Relaxed structures: GaAl3SbAs3

In GaAl3SbAs3, every Ga atom was replaced by B or In. Each began in the structure of GaAl3SbAs3, and the atoms and the lattice relaxed within its symmetry.

GaAl3SbAs3 (P3m1), relaxed in LDA (GPAW):
{"group": "P3m1", "cell": {"a": 4.052, "c": 13.381}, "sites": [["Al", "1b", "1/3", "2/3", 0.4882], ["Al", "1c", "2/3", "1/3", 0.2465], ["Al", "1c", "2/3", "1/3", 0.7629], ["As", "1b", "1/3", "2/3", 0.1886], ["As", "1c", "2/3", "1/3", 0.43], ["As", "1c", "2/3", "1/3", 0.9457], ["Ga", "1b", "1/3", "2/3", 0.0052], ["Sb", "1b", "1/3", "2/3", 0.6849]]}

GaAl3SbAs3 (P3m1), relaxed in PBE0 (VASP):
{"group": "P3m1", "cell": {"a": 4.084, "c": 13.493}, "sites": [["Al", "1b", "1/3", "2/3", 0.488], ["Al", "1c", "2/3", "1/3", 0.2467], ["Al", "1c", "2/3", "1/3", 0.763], ["As", "1b", "1/3", "2/3", 0.1884], ["As", "1c", "2/3", "1/3", 0.4298], ["As", "1c", "2/3", "1/3", 0.9456], ["Ga", "1b", "1/3", "2/3", 0.0052], ["Sb", "1b", "1/3", "2/3", 0.6852]]}

BAl3SbAs3 (P3m1), relaxed in PBEsol (VASP):
{"group": "P3m1", "cell": {"a": 3.924, "c": 13.234}, "sites": [["Al", "1b", "1/3", "2/3", 0.4868], ["Al", "1c", "2/3", "1/3", 0.2354], ["Al", "1c", "2/3", "1/3", 0.778], ["As", "1b", "1/3", "2/3", 0.1691], ["As", "1c", "2/3", "1/3", 0.4213], ["As", "1c", "2/3", "1/3", 0.964], ["B", "1b", "1/3", "2/3", 0.0104], ["Sb", "1b", "1/3", "2/3", 0.6869]]}

BAl3SbAs3 (P3m1), relaxed in LDA (GPAW):
{"group": "P3m1", "cell": {"a": 3.887, "c": 13.118}, "sites": [["Al", "1b", "1/3", "2/3", 0.4875], ["Al", "1c", "2/3", "1/3", 0.2357], ["Al", "1c", "2/3", "1/3", 0.7775], ["As", "1b", "1/3", "2/3", 0.1689], ["As", "1c", "2/3", "1/3", 0.4216], ["As", "1c", "2/3", "1/3", 0.9636], ["B", "1b", "1/3", "2/3", 0.0103], ["Sb", "1b", "1/3", "2/3", 0.6869]]}

InAl3SbAs3 (P3m1), relaxed in r2SCAN (VASP):
{"group": "P3m1", "cell": {"a": 4.166, "c": 13.752}, "sites": [["Al", "1b", "1/3", "2/3", 0.4884], ["Al", "1c", "2/3", "1/3", 0.2532], ["Al", "1c", "2/3", "1/3", 0.756], ["As", "1b", "1/3", "2/3", 0.1984], ["As", "1c", "2/3", "1/3", 0.4333], ["As", "1c", "2/3", "1/3", 0.9343], ["In", "1b", "1/3", "2/3", 0.0057], ["Sb", "1b", "1/3", "2/3", 0.6827]]}

InAl3SbAs3 (P3m1), relaxed in PBEsol (VASP):
{"group": "P3m1", "cell": {"a": 4.163, "c": 13.724}, "sites": [["Al", "1b", "1/3", "2/3", 0.4882], ["Al", "1c", "2/3", "1/3", 0.2528], ["Al", "1c", "2/3", "1/3", 0.756], ["As", "1b", "1/3", "2/3", 0.1983], ["As", "1c", "2/3", "1/3", 0.4333], ["As", "1c", "2/3", "1/3", 0.935], ["In", "1b", "1/3", "2/3", 0.0059], ["Sb", "1b", "1/3", "2/3", 0.6825]]}

InAl3SbAs3 (P3m1), relaxed in LDA (GPAW):
{"group": "P3m1", "cell": {"a": 4.121, "c": 13.588}, "sites": [["Al", "1b", "1/3", "2/3", 0.4886], ["Al", "1c", "2/3", "1/3", 0.2526], ["Al", "1c", "2/3", "1/3", 0.7559], ["As", "1b", "1/3", "2/3", 0.1979], ["As", "1c", "2/3", "1/3", 0.4334], ["As", "1c", "2/3", "1/3", 0.9352], ["In", "1b", "1/3", "2/3", 0.0058], ["Sb", "1b", "1/3", "2/3", 0.6826]]}

InAl3SbAs3 (P3m1), relaxed in PBE0 (VASP):
{"group": "P3m1", "cell": {"a": 4.16, "c": 13.726}, "sites": [["Al", "1b", "1/3", "2/3", 0.4885], ["Al", "1c", "2/3", "1/3", 0.2532], ["Al", "1c", "2/3", "1/3", 0.7559], ["As", "1b", "1/3", "2/3", 0.1982], ["As", "1c", "2/3", "1/3", 0.4334], ["As", "1c", "2/3", "1/3", 0.9346], ["In", "1b", "1/3", "2/3", 0.0056], ["Sb", "1b", "1/3", "2/3", 0.6828]]}

InAl3SbAs3 (P3m1), held on the lattice of GaAl3SbAs3, relaxed in r2SCAN (VASP):
{"group": "P3m1", "cell": {"a": 4.09, "c": 13.507}, "sites": [["Al", "1b", "1/3", "2/3", 0.4878], ["Al", "1c", "2/3", "1/3", 0.2531], ["Al", "1c", "2/3", "1/3", 0.7561], ["As", "1b", "1/3", "2/3", 0.199], ["As", "1c", "2/3", "1/3", 0.4334], ["As", "1c", "2/3", "1/3", 0.9343], ["In", "1b", "1/3", "2/3", 0.0066], ["Sb", "1b", "1/3", "2/3", 0.6817]]}

InAl3SbAs3 (P3m1), held on the lattice of GaAl3SbAs3, relaxed in PBEsol (VASP):
{"group": "P3m1", "cell": {"a": 4.089, "c": 13.491}, "sites": [["Al", "1b", "1/3", "2/3", 0.4875], ["Al", "1c", "2/3", "1/3", 0.2528], ["Al", "1c", "2/3", "1/3", 0.7561], ["As", "1b", "1/3", "2/3", 0.199], ["As", "1c", "2/3", "1/3", 0.4334], ["As", "1c", "2/3", "1/3", 0.9349], ["In", "1b", "1/3", "2/3", 0.0068], ["Sb", "1b", "1/3", "2/3", 0.6815]]}

InAl3SbAs3 (P3m1), held on the lattice of GaAl3SbAs3, relaxed in LDA (GPAW):
{"group": "P3m1", "cell": {"a": 4.054, "c": 13.374}, "sites": [["Al", "1b", "1/3", "2/3", 0.488], ["Al", "1c", "2/3", "1/3", 0.2526], ["Al", "1c", "2/3", "1/3", 0.7559], ["As", "1b", "1/3", "2/3", 0.1985], ["As", "1c", "2/3", "1/3", 0.4335], ["As", "1c", "2/3", "1/3", 0.9351], ["In", "1b", "1/3", "2/3", 0.0066], ["Sb", "1b", "1/3", "2/3", 0.6817]]}
